Relaxed structures: GeSi2C2Sn

Films of GeSi2C2Sn with (11-20) faces were cut to different thicknesses. Each has the bulk's composition, and bare surfaces. Indices refer to the conventional cell of the ordered crystal (P3m1). The in-plane lattice was held at the bulk's, and all atoms relaxed.

GeSi2C2Sn (P3m1), relaxed in PBEsol (GPAW):
{"group": "P3m1", "cell": {"a": 3.481, "c": 8.841}, "sites": [["C", "1a", 0, 0, 0.9997], ["C", "1c", "2/3", "1/3", 0.3371], ["Ge", "1b", "1/3", "2/3", 0.6725], ["Si", "1b", "1/3", "2/3", 0.9417], ["Si", "1c", "2/3", "1/3", 0.5488], ["Sn", "1a", 0, 0, 0.2501]]}

The (11-20) surface of GeSi2C2Sn (P3m1), 3.5 Å film, relaxed in PBEsol (GPAW):
12
Lattice="8.8475 0 0 0 6.0264 0 0 0 14.7405" pbc="T T F"
Ge 2.887 0.899 5.901
C 5.628 4.864 6.501
C 8.796 2.824 7.041
Si 3.887 5.042 7.021
Si 0.829 1.247 7.15
Sn 6.728 3.203 7.129
Sn 6.728 0.19 7.612
Si 0.829 4.26 7.591
Si 3.887 2.028 7.719
C 8.796 5.837 7.699
C 5.628 1.851 8.239
Ge 2.887 3.913 8.839

The (11-20) surface of GeSi2C2Sn (P3m1), 5.2 Å film, relaxed in PBEsol (GPAW):
18
Lattice="8.8475 0 0 0 6.0264 0 0 0 16.4809" pbc="T T F"
Ge 2.958 1.307 5.887
Sn 6.544 2.981 6.527
C 5.833 5.003 6.535
Si 4.063 5.263 6.602
Si 0.711 1.136 6.939
C 8.631 2.711 7.463
Si 3.846 1.583 8.24
C 5.677 1.928 8.24
Ge 3.004 3.852 8.24
Si 0.676 4.164 8.24
C 0.061 5.929 8.24
Sn 6.668 6.007 8.24
C 8.631 2.711 9.018
Si 0.711 1.136 9.542
C 5.833 5.003 9.945
Si 4.063 5.263 9.879
Sn 6.544 2.981 9.954
Ge 2.958 1.307 10.594

The (11-20) surface of GeSi2C2Sn (P3m1), 7.0 Å film, relaxed in PBEsol (GPAW):
24
Lattice="8.8475 0 0 0 6.0264 0 0 0 18.2214" pbc="T T F"
Ge 2.91 1.361 5.848
Sn 6.616 2.909 6.343
Si 4.026 5.378 6.628
C 5.725 4.867 6.695
C 8.718 2.826 7.021
Si 0.753 1.256 7.127
Si 4.001 1.779 8.065
C 5.84 1.949 8.208
Ge 2.914 3.929 8.195
C 0.014 5.948 8.243
Sn 6.646 5.983 8.248
Si 0.498 3.999 8.278
Si 0.498 0.986 9.944
Ge 2.914 0.916 10.027
C 0.014 2.934 9.978
Sn 6.646 2.97 9.973
C 5.84 4.962 10.013
Si 4.001 4.793 10.156
Si 0.753 4.269 11.094
C 8.718 5.839 11.2
C 5.725 1.854 11.526
Si 4.026 2.365 11.593
Sn 6.616 5.922 11.878
Ge 2.91 4.374 12.373
